Relaxed structures from a DFT study of As on Si's site in Si (Fd-3m)

They can include metastable forms and reference structures, such as a clean host or a free molecule. Learned potentials proposed many of the starting structures, and made any amorphous part.

A periodic cell (AsSi53, charge +1), relaxed in r2SCAN:
54
Lattice="8.1665 -8.1665 0 8.1665 0 8.1665 0 -8.1665 8.1665" pbc="T T T"
Si 4.765 -3.401 2.039
Si 7.455 -6.095 2.075
Si 2.073 -0.71 2.075
Si 8.823 -10.215 3.41
Si 6.117 -7.51 3.41
Si 3.402 -4.764 3.394
Si 4.77 -6.112 4.749
Si 2.054 -3.395 4.749
Si 7.477 -3.406 4.749
Si 4.761 -0.689 4.75
Si 7.485 -8.849 4.774
Si 10.21 -6.123 4.773
Si 8.834 -12.917 6.112
Si 6.122 -10.212 6.131
Si 11.566 -10.201 6.124
Si 3.417 -7.5 6.112
Si 8.848 -7.486 6.13
Si 6.131 -4.767 6.124
Si 2.095 -6.071 7.437
Si 7.435 -0.729 7.439
Si 7.492 -11.561 7.484
Si 4.773 -8.841 7.485
Si 10.208 -8.845 7.479
Si 7.489 -6.124 7.479
Si 12.924 -6.128 7.484
Si 4.765 -3.401 7.462
Si 10.204 -3.407 7.485
As 8.85 -15.65 8.825
Si 6.121 -12.925 8.833
Si 3.409 -10.211 8.834
Si 8.85 -10.201 8.847
Si 6.132 -7.482 8.847
Si 11.563 -7.487 8.847
Si 8.846 -4.768 8.848
Si 11.586 -12.914 8.872
Si 14.277 -10.222 8.872
Si 10.209 -11.555 10.203
Si 7.488 -8.845 10.199
Si 12.915 -8.848 10.203
Si 4.779 -6.123 10.204
Si 10.208 -6.124 10.2
Si 7.485 -3.417 10.204
Si 11.577 -15.628 11.577
Si 8.87 -12.923 11.576
Si 14.289 -12.928 11.581
Si 6.128 -10.204 11.561
Si 11.57 -10.211 11.581
Si 8.847 -7.485 11.562
Si 12.93 -11.569 12.932
Si 10.204 -8.841 12.917
Si 7.492 -6.128 12.917
Si 14.28 -15.636 14.278
Si 11.572 -12.926 14.299
Si 8.861 -10.218 14.279

A periodic cell (AsSi53, charge -1), relaxed in r2SCAN:
54
Lattice="8.1665 -8.1665 0 8.1665 0 8.1665 0 -8.1665 8.1665" pbc="T T T"
Si 7.424 -6.059 2.049
Si 4.765 -3.401 2.036
Si 2.107 -0.744 2.049
Si 8.839 -10.211 3.409
Si 6.122 -7.494 3.408
Si 3.408 -4.759 3.413
Si 7.485 -8.849 4.747
Si 10.21 -6.121 4.748
Si 4.77 -6.119 4.757
Si 2.046 -3.397 4.757
Si 7.483 -3.404 4.757
Si 4.761 -0.684 4.758
Si 8.832 -12.926 6.125
Si 6.127 -10.205 6.13
Si 11.564 -10.201 6.136
Si 3.408 -7.502 6.124
Si 8.846 -7.485 6.121
Si 6.132 -4.769 6.135
Si 2.086 -6.079 7.432
Si 7.442 -0.726 7.429
Si 7.48 -11.566 7.473
Si 4.768 -8.854 7.473
Si 10.206 -8.843 7.478
Si 7.49 -6.125 7.479
Si 12.931 -6.114 7.475
Si 4.765 -3.403 7.473
Si 10.218 -3.401 7.474
As 8.845 -15.655 8.85
Si 6.112 -12.912 8.844
Si 3.421 -10.221 8.844
Si 8.841 -10.206 8.847
Si 6.126 -7.491 8.847
Si 11.57 -7.479 8.848
Si 8.854 -4.762 8.848
Si 11.576 -12.923 8.877
Si 14.284 -10.214 8.875
Si 10.205 -11.56 10.202
Si 7.481 -8.851 10.197
Si 12.923 -8.845 10.201
Si 4.773 -6.126 10.203
Si 10.216 -6.117 10.199
Si 7.489 -3.41 10.201
Si 11.575 -15.647 11.576
Si 8.851 -12.924 11.576
Si 14.293 -12.931 11.582
Si 6.122 -10.208 11.578
Si 11.568 -10.206 11.581
Si 8.848 -7.486 11.562
Si 12.931 -11.567 12.928
Si 10.208 -8.845 12.91
Si 7.488 -6.125 12.91
Si 14.289 -15.637 14.291
Si 11.57 -12.931 14.297
Si 8.862 -10.21 14.29

A periodic cell (AsSi53, atomic moments summing to 0.2 μB), relaxed in r2SCAN:
54
Lattice="8.1665 -8.1665 0 8.1665 0 8.1665 0 -8.1665 8.1665" pbc="T T T"
Si 4.765 -3.401 2.034
Si 7.438 -6.076 2.061
Si 2.09 -0.728 2.06
Si 8.834 -10.213 3.41
Si 6.119 -7.501 3.41
Si 3.406 -4.76 3.403
Si 7.486 -8.848 4.759
Si 4.769 -6.116 4.753
Si 10.209 -6.122 4.758
Si 2.051 -3.398 4.753
Si 7.48 -3.403 4.753
Si 4.762 -0.686 4.753
Si 8.833 -12.921 6.12
Si 6.125 -10.207 6.13
Si 11.566 -10.201 6.128
Si 3.412 -7.5 6.119
Si 8.847 -7.486 6.125
Si 6.131 -4.767 6.128
Si 2.09 -6.075 7.434
Si 7.439 -0.728 7.434
Si 7.484 -11.565 7.479
Si 4.769 -8.849 7.479
Si 10.208 -8.844 7.479
Si 7.489 -6.124 7.479
Si 12.928 -6.12 7.48
Si 4.765 -3.401 7.467
Si 10.213 -3.403 7.48
As 8.847 -15.653 8.838
Si 6.117 -12.92 8.842
Si 3.413 -10.215 8.842
Si 8.845 -10.205 8.846
Si 6.128 -7.487 8.846
Si 11.568 -7.482 8.848
Si 8.851 -4.764 8.848
Si 11.581 -12.918 8.874
Si 14.281 -10.218 8.873
Si 10.207 -11.558 10.204
Si 7.484 -8.848 10.198
Si 12.919 -8.847 10.203
Si 4.776 -6.125 10.204
Si 10.213 -6.12 10.2
Si 7.487 -3.413 10.204
Si 11.576 -15.639 11.576
Si 8.858 -12.923 11.576
Si 14.291 -12.929 11.582
Si 6.124 -10.208 11.568
Si 11.569 -10.209 11.581
Si 8.848 -7.485 11.562
Si 12.93 -11.569 12.932
Si 10.206 -8.843 12.914
Si 7.49 -6.126 12.914
Si 14.285 -15.636 14.285
Si 11.569 -12.931 14.298
Si 8.862 -10.214 14.286

A periodic cell (AsSi127, atomic moments summing to 0.2 μB), relaxed in r2SCAN:
128
Lattice="10.8887 -10.8887 0 10.8887 0 10.8887 0 -10.8887 10.8887" pbc="T T T"
Si 7.486 -6.125 2.04
Si 4.766 -3.402 2.04
Si 10.155 -8.789 2.077
Si 2.098 -0.736 2.077
Si 11.561 -12.943 3.414
Si 8.835 -10.216 3.412
Si 6.124 -7.485 3.399
Si 3.405 -4.765 3.399
Si 10.207 -11.571 4.763
Si 7.487 -8.835 4.763
Si 12.934 -8.843 4.764
Si 4.763 -6.126 4.759
Si 10.199 -6.126 4.762
Si 2.054 -3.402 4.763
Si 7.49 -3.399 4.758
Si 4.763 -0.69 4.762
Si 11.568 -15.648 6.127
Si 8.845 -12.934 6.127
Si 14.291 -12.928 6.134
Si 6.13 -10.21 6.126
Si 11.57 -10.208 6.126
Si 3.401 -7.489 6.122
Si 8.85 -7.487 6.134
Si 6.126 -4.763 6.12
Si 10.205 -14.29 7.486
Si 7.487 -11.573 7.486
Si 12.93 -11.568 7.488
Si 4.764 -8.842 7.481
Si 10.21 -8.848 7.488
Si 15.651 -8.843 7.486
Si 2.048 -6.125 7.481
Si 7.485 -6.122 7.483
Si 12.934 -6.126 7.486
Si 4.767 -3.404 7.483
Si 10.205 -3.401 7.481
Si 7.487 -0.684 7.481
Si 11.556 -18.367 8.842
Si 14.286 -15.646 8.849
Si 6.129 -12.936 8.85
Si 11.566 -12.929 8.848
Si 17.009 -12.923 8.849
Si 3.41 -10.222 8.842
Si 8.848 -10.212 8.848
Si 14.29 -10.205 8.848
Si 6.131 -7.491 8.85
Si 11.573 -7.487 8.849
Si 8.854 -4.769 8.848
Si 8.841 -15.649 8.85
Si 10.205 -17.008 10.203
Si 7.484 -14.293 10.211
Si 12.927 -14.286 10.21
Si 4.77 -11.573 10.203
Si 10.207 -11.571 10.208
Si 15.648 -11.566 10.209
Si 7.492 -8.85 10.21
Si 2.08 -8.808 10.167
Si 12.933 -8.844 10.208
Si 18.369 -8.842 10.202
Si 4.767 -6.121 10.195
Si 10.212 -6.13 10.209
Si 15.655 -6.123 10.21
Si 7.483 -3.406 10.194
Si 12.936 -3.408 10.202
Si 10.17 -0.721 10.165
As 11.568 -21.098 11.582
Si 8.834 -18.361 11.556
Si 14.301 -18.365 11.583
Si 6.124 -15.653 11.576
Si 11.566 -15.652 11.57
Si 17.014 -15.653 11.576
Si 3.416 -12.943 11.556
Si 8.846 -12.932 11.57
Si 14.289 -12.927 11.574
Si 19.726 -12.941 11.582
Si 6.126 -10.212 11.57
Si 11.57 -10.208 11.568
Si 17.012 -10.205 11.569
Si 8.851 -7.488 11.574
Si 14.294 -7.483 11.57
Si 11.573 -4.765 11.569
Si 12.932 -17.008 12.928
Si 10.207 -14.289 12.927
Si 15.649 -14.29 12.932
Si 7.489 -11.571 12.927
Si 12.928 -11.567 12.93
Si 18.369 -11.57 12.928
Si 4.77 -8.845 12.928
Si 10.211 -8.849 12.93
Si 15.651 -8.845 12.927
Si 7.489 -6.128 12.932
Si 12.933 -6.127 12.927
Si 10.207 -3.408 12.928
Si 14.303 -21.088 14.301
Si 11.579 -18.362 14.302
Si 17.015 -18.375 14.298
Si 8.847 -15.652 14.288
Si 14.29 -15.652 14.299
Si 19.736 -15.654 14.298
Si 6.126 -12.93 14.288
Si 11.569 -12.931 14.292
Si 17.012 -12.931 14.298
Si 8.847 -10.209 14.292
Si 14.292 -10.208 14.291
Si 11.57 -7.485 14.291
Si 10.211 -11.567 15.647
Si 12.929 -8.848 15.648
Si 15.654 -17.012 15.652
Si 12.928 -14.288 15.653
Si 18.373 -14.293 15.653
Si 15.65 -11.567 15.652
Si 7.489 -8.849 15.653
Si 10.211 -6.127 15.653
Si 17.008 -21.095 17.016
Si 14.295 -18.37 17.017
Si 19.733 -18.372 17.016
Si 11.57 -15.658 17.016
Si 17.012 -15.654 17.021
Si 8.851 -12.926 17.011
Si 14.294 -12.933 17.016
Si 11.569 -10.209 17.015
Si 18.375 -17.014 18.376
Si 15.652 -14.291 18.377
Si 12.933 -11.571 18.366
Si 10.207 -8.844 18.366
Si 19.73 -21.084 19.731
Si 17.009 -18.368 19.737
Si 14.298 -15.658 19.737
Si 11.583 -12.936 19.731

A periodic cell (AsSi127, charge +1), relaxed in r2SCAN:
128
Lattice="10.8887 -10.8887 0 10.8887 0 10.8887 0 -10.8887 10.8887" pbc="T T T"
Si 10.166 -8.805 2.08
Si 7.482 -6.121 2.051
Si 4.768 -3.407 2.051
Si 2.084 -0.723 2.081
Si 11.553 -12.941 3.414
Si 8.837 -10.224 3.413
Si 6.12 -7.488 3.401
Si 3.401 -4.769 3.401
Si 10.207 -11.57 4.775
Si 7.484 -8.839 4.766
Si 12.932 -8.846 4.775
Si 4.765 -6.124 4.765
Si 10.2 -6.123 4.766
Si 2.05 -3.406 4.767
Si 7.485 -3.404 4.765
Si 4.767 -0.689 4.767
Si 11.566 -15.652 6.125
Si 8.843 -12.934 6.129
Si 14.29 -12.929 6.129
Si 6.126 -10.212 6.124
Si 11.569 -10.208 6.129
Si 3.402 -7.488 6.12
Si 8.849 -7.488 6.129
Si 6.125 -4.764 6.125
Si 10.209 -14.291 7.488
Si 7.487 -11.569 7.488
Si 12.929 -11.569 7.489
Si 4.768 -8.84 7.482
Si 10.209 -8.848 7.49
Si 15.652 -8.849 7.488
Si 2.05 -6.121 7.482
Si 7.486 -6.125 7.486
Si 12.929 -6.126 7.488
Si 4.765 -3.403 7.486
Si 10.2 -3.407 7.482
Si 7.482 -0.689 7.482
Si 11.555 -18.363 8.836
Si 8.844 -15.65 8.845
Si 14.29 -15.648 8.848
Si 6.128 -12.934 8.845
Si 11.568 -12.93 8.848
Si 17.01 -12.929 8.849
Si 3.414 -10.222 8.837
Si 8.848 -10.209 8.849
Si 14.29 -10.207 8.848
Si 6.129 -7.487 8.848
Si 11.57 -7.487 8.848
Si 8.849 -4.768 8.849
Si 10.209 -17.004 10.209
Si 7.488 -14.29 10.21
Si 12.931 -14.288 10.209
Si 4.774 -11.569 10.209
Si 10.21 -11.568 10.21
Si 15.649 -11.57 10.209
Si 2.077 -8.811 10.17
Si 7.49 -8.847 10.209
Si 12.929 -8.848 10.21
Si 18.364 -8.847 10.208
Si 4.767 -6.122 10.201
Si 10.208 -6.129 10.209
Si 15.651 -6.127 10.211
Si 7.484 -3.406 10.201
Si 12.93 -3.413 10.208
Si 10.172 -0.717 10.168
As 11.569 -21.098 11.576
Si 8.834 -18.362 11.552
Si 14.3 -18.367 11.583
Si 6.125 -15.653 11.565
Si 17.014 -15.653 11.572
Si 11.571 -15.649 11.569
Si 3.416 -12.943 11.553
Si 8.849 -12.929 11.569
Si 14.291 -12.93 11.572
Si 19.728 -12.939 11.583
Si 6.129 -10.206 11.569
Si 11.569 -10.208 11.57
Si 17.01 -10.211 11.569
Si 8.848 -7.486 11.572
Si 14.29 -7.488 11.57
Si 11.567 -4.768 11.569
Si 12.932 -17.006 12.931
Si 10.211 -14.289 12.93
Si 15.652 -14.292 12.931
Si 7.489 -11.567 12.93
Si 12.93 -11.569 12.93
Si 18.366 -11.571 12.932
Si 4.773 -8.846 12.931
Si 10.209 -8.848 12.93
Si 15.65 -8.85 12.929
Si 7.487 -6.126 12.931
Si 12.928 -6.128 12.929
Si 10.207 -3.412 12.931
Si 14.301 -21.081 14.302
Si 11.585 -18.365 14.302
Si 17.016 -18.372 14.296
Si 14.294 -15.65 14.296
Si 19.733 -15.656 14.296
Si 8.849 -15.647 14.29
Si 6.13 -12.928 14.29
Si 11.571 -12.93 14.291
Si 17.01 -12.934 14.296
Si 8.848 -10.207 14.291
Si 14.29 -10.209 14.291
Si 11.568 -7.487 14.291
Si 10.21 -11.568 15.65
Si 15.654 -17.013 15.654
Si 12.93 -14.291 15.653
Si 18.374 -14.293 15.654
Si 15.651 -11.568 15.653
Si 7.487 -8.848 15.652
Si 12.93 -8.848 15.65
Si 10.21 -6.127 15.653
Si 17.013 -21.093 17.013
Si 14.295 -18.371 17.018
Si 19.733 -18.372 17.012
Si 11.573 -15.654 17.013
Si 17.013 -15.653 17.015
Si 8.849 -12.929 17.008
Si 14.294 -12.933 17.012
Si 11.569 -10.208 17.01
Si 18.374 -17.013 18.375
Si 15.653 -14.292 18.375
Si 12.931 -11.569 18.367
Si 10.209 -8.847 18.366
Si 19.724 -21.082 19.725
Si 17.01 -18.371 19.733
Si 14.295 -15.655 19.733
Si 11.584 -12.942 19.725

A periodic cell (AsSi53, charge +1), relaxed in HSE06:
54
Lattice="8.1665 -8.1665 0 8.1665 0 8.1665 0 -8.1665 8.1665" pbc="T T T"
Si 4.765 -3.401 2.039
Si 7.455 -6.095 2.075
Si 2.073 -0.71 2.075
Si 8.823 -10.215 3.41
Si 6.117 -7.51 3.41
Si 3.402 -4.764 3.394
Si 4.77 -6.112 4.749
Si 2.054 -3.395 4.749
Si 7.477 -3.406 4.749
Si 4.761 -0.689 4.75
Si 7.485 -8.849 4.774
Si 10.21 -6.123 4.773
Si 8.834 -12.917 6.112
Si 6.122 -10.212 6.131
Si 11.566 -10.201 6.124
Si 3.417 -7.5 6.112
Si 8.848 -7.486 6.13
Si 6.131 -4.767 6.124
Si 2.095 -6.071 7.437
Si 7.435 -0.729 7.439
Si 7.492 -11.561 7.484
Si 4.773 -8.841 7.485
Si 10.208 -8.845 7.479
Si 7.489 -6.124 7.479
Si 12.924 -6.128 7.484
Si 4.765 -3.401 7.462
Si 10.204 -3.407 7.485
As 8.85 -15.65 8.825
Si 6.121 -12.925 8.833
Si 3.409 -10.211 8.834
Si 8.85 -10.201 8.847
Si 6.132 -7.482 8.847
Si 11.563 -7.487 8.847
Si 8.846 -4.768 8.848
Si 11.586 -12.914 8.872
Si 14.277 -10.222 8.872
Si 10.209 -11.555 10.203
Si 7.488 -8.845 10.199
Si 12.915 -8.848 10.203
Si 4.779 -6.123 10.204
Si 10.208 -6.124 10.2
Si 7.485 -3.417 10.204
Si 11.577 -15.628 11.577
Si 8.87 -12.923 11.576
Si 14.289 -12.928 11.581
Si 6.128 -10.204 11.561
Si 11.57 -10.211 11.581
Si 8.847 -7.485 11.562
Si 12.93 -11.569 12.932
Si 10.204 -8.841 12.917
Si 7.492 -6.128 12.917
Si 14.28 -15.636 14.278
Si 11.572 -12.926 14.299
Si 8.861 -10.218 14.279

A periodic cell (AsSi53, net moment 1 μB), relaxed in HSE06:
54
Lattice="8.1665 -8.1665 0 8.1665 0 8.1665 0 -8.1665 8.1665" pbc="T T T"
Si 4.765 -3.401 2.034
Si 7.438 -6.076 2.061
Si 2.09 -0.728 2.06
Si 8.834 -10.213 3.41
Si 6.119 -7.501 3.41
Si 3.406 -4.76 3.403
Si 7.486 -8.848 4.759
Si 4.769 -6.116 4.753
Si 10.209 -6.122 4.758
Si 2.051 -3.398 4.753
Si 7.48 -3.403 4.753
Si 4.762 -0.686 4.753
Si 8.833 -12.921 6.12
Si 6.125 -10.207 6.13
Si 11.566 -10.201 6.128
Si 3.412 -7.5 6.119
Si 8.847 -7.486 6.125
Si 6.131 -4.767 6.128
Si 2.09 -6.075 7.434
Si 7.439 -0.728 7.434
Si 7.484 -11.565 7.479
Si 4.769 -8.849 7.479
Si 10.208 -8.844 7.479
Si 7.489 -6.124 7.479
Si 12.928 -6.12 7.48
Si 4.765 -3.401 7.467
Si 10.213 -3.403 7.48
As 8.847 -15.653 8.838
Si 6.117 -12.92 8.842
Si 3.413 -10.215 8.842
Si 8.845 -10.205 8.846
Si 6.128 -7.487 8.846
Si 11.568 -7.482 8.848
Si 8.851 -4.764 8.848
Si 11.581 -12.918 8.874
Si 14.281 -10.218 8.873
Si 10.207 -11.558 10.204
Si 7.484 -8.848 10.198
Si 12.919 -8.847 10.203
Si 4.776 -6.125 10.204
Si 10.213 -6.12 10.2
Si 7.487 -3.413 10.204
Si 11.576 -15.639 11.576
Si 8.858 -12.923 11.576
Si 14.291 -12.929 11.582
Si 6.124 -10.208 11.568
Si 11.569 -10.209 11.581
Si 8.848 -7.485 11.562
Si 12.93 -11.569 12.932
Si 10.206 -8.843 12.914
Si 7.49 -6.126 12.914
Si 14.285 -15.636 14.285
Si 11.569 -12.931 14.298
Si 8.862 -10.214 14.286

A periodic cell (AsSi53, charge -1), relaxed in HSE06:
54
Lattice="8.1665 -8.1665 0 8.1665 0 8.1665 0 -8.1665 8.1665" pbc="T T T"
Si 7.424 -6.059 2.049
Si 4.765 -3.401 2.036
Si 2.107 -0.744 2.049
Si 8.839 -10.211 3.409
Si 6.122 -7.494 3.408
Si 3.408 -4.759 3.413
Si 7.485 -8.849 4.747
Si 10.21 -6.121 4.748
Si 4.77 -6.119 4.757
Si 2.046 -3.397 4.757
Si 7.483 -3.404 4.757
Si 4.761 -0.684 4.758
Si 8.832 -12.926 6.125
Si 6.127 -10.205 6.13
Si 11.564 -10.201 6.136
Si 3.408 -7.502 6.124
Si 8.846 -7.485 6.121
Si 6.132 -4.769 6.135
Si 2.086 -6.079 7.432
Si 7.442 -0.726 7.429
Si 7.48 -11.566 7.473
Si 4.768 -8.854 7.473
Si 10.206 -8.843 7.478
Si 7.49 -6.125 7.479
Si 12.931 -6.114 7.475
Si 4.765 -3.403 7.473
Si 10.218 -3.401 7.474
As 8.845 -15.655 8.85
Si 6.112 -12.912 8.844
Si 3.421 -10.221 8.844
Si 8.841 -10.206 8.847
Si 6.126 -7.491 8.847
Si 11.57 -7.479 8.848
Si 8.854 -4.762 8.848
Si 11.576 -12.923 8.877
Si 14.284 -10.214 8.875
Si 10.205 -11.56 10.202
Si 7.481 -8.851 10.197
Si 12.923 -8.845 10.201
Si 4.773 -6.126 10.203
Si 10.216 -6.117 10.199
Si 7.489 -3.41 10.201
Si 11.575 -15.647 11.576
Si 8.851 -12.924 11.576
Si 14.293 -12.931 11.582
Si 6.122 -10.208 11.578
Si 11.568 -10.206 11.581
Si 8.848 -7.486 11.562
Si 12.931 -11.567 12.928
Si 10.208 -8.845 12.91
Si 7.488 -6.125 12.91
Si 14.289 -15.637 14.291
Si 11.57 -12.931 14.297
Si 8.862 -10.21 14.29

A periodic cell (AsSi53, charge +1), relaxed in DD-RSH-CAM:
54
Lattice="8.1665 -8.1665 0 8.1665 0 8.1665 0 -8.1665 8.1665" pbc="T T T"
Si 4.765 -3.401 2.039
Si 7.455 -6.095 2.075
Si 2.073 -0.71 2.075
Si 8.823 -10.215 3.41
Si 6.117 -7.51 3.41
Si 3.402 -4.764 3.394
Si 4.77 -6.112 4.749
Si 2.054 -3.395 4.749
Si 7.477 -3.406 4.749
Si 4.761 -0.689 4.75
Si 7.485 -8.849 4.774
Si 10.21 -6.123 4.773
Si 8.834 -12.917 6.112
Si 6.122 -10.212 6.131
Si 11.566 -10.201 6.124
Si 3.417 -7.5 6.112
Si 8.848 -7.486 6.13
Si 6.131 -4.767 6.124
Si 2.095 -6.071 7.437
Si 7.435 -0.729 7.439
Si 7.492 -11.561 7.484
Si 4.773 -8.841 7.485
Si 10.208 -8.845 7.479
Si 7.489 -6.124 7.479
Si 12.924 -6.128 7.484
Si 4.765 -3.401 7.462
Si 10.204 -3.407 7.485
As 8.85 -15.65 8.825
Si 6.121 -12.925 8.833
Si 3.409 -10.211 8.834
Si 8.85 -10.201 8.847
Si 6.132 -7.482 8.847
Si 11.563 -7.487 8.847
Si 8.846 -4.768 8.848
Si 11.586 -12.914 8.872
Si 14.277 -10.222 8.872
Si 10.209 -11.555 10.203
Si 7.488 -8.845 10.199
Si 12.915 -8.848 10.203
Si 4.779 -6.123 10.204
Si 10.208 -6.124 10.2
Si 7.485 -3.417 10.204
Si 11.577 -15.628 11.577
Si 8.87 -12.923 11.576
Si 14.289 -12.928 11.581
Si 6.128 -10.204 11.561
Si 11.57 -10.211 11.581
Si 8.847 -7.485 11.562
Si 12.93 -11.569 12.932
Si 10.204 -8.841 12.917
Si 7.492 -6.128 12.917
Si 14.28 -15.636 14.278
Si 11.572 -12.926 14.299
Si 8.861 -10.218 14.279

A periodic cell (AsSi53, net moment 1 μB), relaxed in DD-RSH-CAM:
54
Lattice="8.1665 -8.1665 0 8.1665 0 8.1665 0 -8.1665 8.1665" pbc="T T T"
Si 4.765 -3.401 2.034
Si 7.438 -6.076 2.061
Si 2.09 -0.728 2.06
Si 8.834 -10.213 3.41
Si 6.119 -7.501 3.41
Si 3.406 -4.76 3.403
Si 7.486 -8.848 4.759
Si 4.769 -6.116 4.753
Si 10.209 -6.122 4.758
Si 2.051 -3.398 4.753
Si 7.48 -3.403 4.753
Si 4.762 -0.686 4.753
Si 8.833 -12.921 6.12
Si 6.125 -10.207 6.13
Si 11.566 -10.201 6.128
Si 3.412 -7.5 6.119
Si 8.847 -7.486 6.125
Si 6.131 -4.767 6.128
Si 2.09 -6.075 7.434
Si 7.439 -0.728 7.434
Si 7.484 -11.565 7.479
Si 4.769 -8.849 7.479
Si 10.208 -8.844 7.479
Si 7.489 -6.124 7.479
Si 12.928 -6.12 7.48
Si 4.765 -3.401 7.467
Si 10.213 -3.403 7.48
As 8.847 -15.653 8.838
Si 6.117 -12.92 8.842
Si 3.413 -10.215 8.842
Si 8.845 -10.205 8.846
Si 6.128 -7.487 8.846
Si 11.568 -7.482 8.848
Si 8.851 -4.764 8.848
Si 11.581 -12.918 8.874
Si 14.281 -10.218 8.873
Si 10.207 -11.558 10.204
Si 7.484 -8.848 10.198
Si 12.919 -8.847 10.203
Si 4.776 -6.125 10.204
Si 10.213 -6.12 10.2
Si 7.487 -3.413 10.204
Si 11.576 -15.639 11.576
Si 8.858 -12.923 11.576
Si 14.291 -12.929 11.582
Si 6.124 -10.208 11.568
Si 11.569 -10.209 11.581
Si 8.848 -7.485 11.562
Si 12.93 -11.569 12.932
Si 10.206 -8.843 12.914
Si 7.49 -6.126 12.914
Si 14.285 -15.636 14.285
Si 11.569 -12.931 14.298
Si 8.862 -10.214 14.286

A periodic cell (AsSi53, charge -1), relaxed in DD-RSH-CAM:
54
Lattice="8.1665 -8.1665 0 8.1665 0 8.1665 0 -8.1665 8.1665" pbc="T T T"
Si 7.424 -6.059 2.049
Si 4.765 -3.401 2.036
Si 2.107 -0.744 2.049
Si 8.839 -10.211 3.409
Si 6.122 -7.494 3.408
Si 3.408 -4.759 3.413
Si 7.485 -8.849 4.747
Si 10.21 -6.121 4.748
Si 4.77 -6.119 4.757
Si 2.046 -3.397 4.757
Si 7.483 -3.404 4.757
Si 4.761 -0.684 4.758
Si 8.832 -12.926 6.125
Si 6.127 -10.205 6.13
Si 11.564 -10.201 6.136
Si 3.408 -7.502 6.124
Si 8.846 -7.485 6.121
Si 6.132 -4.769 6.135
Si 2.086 -6.079 7.432
Si 7.442 -0.726 7.429
Si 7.48 -11.566 7.473
Si 4.768 -8.854 7.473
Si 10.206 -8.843 7.478
Si 7.49 -6.125 7.479
Si 12.931 -6.114 7.475
Si 4.765 -3.403 7.473
Si 10.218 -3.401 7.474
As 8.845 -15.655 8.85
Si 6.112 -12.912 8.844
Si 3.421 -10.221 8.844
Si 8.841 -10.206 8.847
Si 6.126 -7.491 8.847
Si 11.57 -7.479 8.848
Si 8.854 -4.762 8.848
Si 11.576 -12.923 8.877
Si 14.284 -10.214 8.875
Si 10.205 -11.56 10.202
Si 7.481 -8.851 10.197
Si 12.923 -8.845 10.201
Si 4.773 -6.126 10.203
Si 10.216 -6.117 10.199
Si 7.489 -3.41 10.201
Si 11.575 -15.647 11.576
Si 8.851 -12.924 11.576
Si 14.293 -12.931 11.582
Si 6.122 -10.208 11.578
Si 11.568 -10.206 11.581
Si 8.848 -7.486 11.562
Si 12.931 -11.567 12.928
Si 10.208 -8.845 12.91
Si 7.488 -6.125 12.91
Si 14.289 -15.637 14.291
Si 11.57 -12.931 14.297
Si 8.862 -10.21 14.29
